Relaxed structures: GdRu2Si2

In GdRu2Si2, every Si atom was replaced by Ge or Pb. Each began in the structure of GdRu2Si2, and the atoms and the lattice relaxed within its symmetry.

GdRu2Si2 (I4/mmm), spin-polarized, relaxed in PBEsol (VASP):
{"group": "I4/mmm", "cell": {"a": 4.145, "c": 9.559}, "sites": [["Gd", "2a", 0, 0, 0], ["Ru", "4d", 0, 0.5, 0.25], ["Si", "4e", 0, 0, 0.3682]]}

GdRu2Si2 (I4/mmm), spin-polarized, relaxed in r2SCAN (VASP):
{"group": "I4/mmm", "cell": {"a": 4.18, "c": 9.605}, "sites": [["Gd", "2a", 0, 0, 0], ["Ru", "4d", 0, 0.5, 0.25], ["Si", "4e", 0, 0, 0.3666]]}

GdRu2Ge2 (I4/mmm), spin-polarized, relaxed in PBEsol (VASP):
{"group": "I4/mmm", "cell": {"a": 4.212, "c": 9.848}, "sites": [["Gd", "2a", 0, 0, 0], ["Ge", "4e", 0, 0, 0.3703], ["Ru", "4d", 0, 0.5, 0.25]]}

GdRu2Ge2 (I4/mmm), spin-polarized, relaxed in r2SCAN (VASP):
{"group": "I4/mmm", "cell": {"a": 4.256, "c": 9.863}, "sites": [["Gd", "2a", 0, 0, 0], ["Ge", "4e", 0, 0, 0.3678], ["Ru", "4d", 0, 0.5, 0.25]]}

GdRu2Pb2 (I4/mmm), spin-polarized, unstable to distortion according to a learned potential, relaxed in r2SCAN (VASP):
{"group": "I4/mmm", "cell": {"a": 4.574, "c": 10.86}, "sites": [["Gd", "2a", 0, 0, 0], ["Pb", "4e", 0, 0, 0.3666], ["Ru", "4d", 0, 0.5, 0.25]]}

GdRu2Ge2 (I4/mmm), held on the lattice of GdRu2Si2, spin-polarized, relaxed in PBEsol (VASP):
{"group": "I4/mmm", "cell": {"a": 4.145, "c": 9.56}, "sites": [["Gd", "2a", 0, 0, 0], ["Ge", "4e", 0, 0, 0.3726], ["Ru", "4d", 0, 0.5, 0.25]]}

GdRu2Ge2 (I4/mmm), held on the lattice of GdRu2Si2, spin-polarized, relaxed in r2SCAN (VASP):
{"group": "I4/mmm", "cell": {"a": 4.18, "c": 9.602}, "sites": [["Gd", "2a", 0, 0, 0], ["Ge", "4e", 0, 0, 0.3707], ["Ru", "4d", 0, 0.5, 0.25]]}
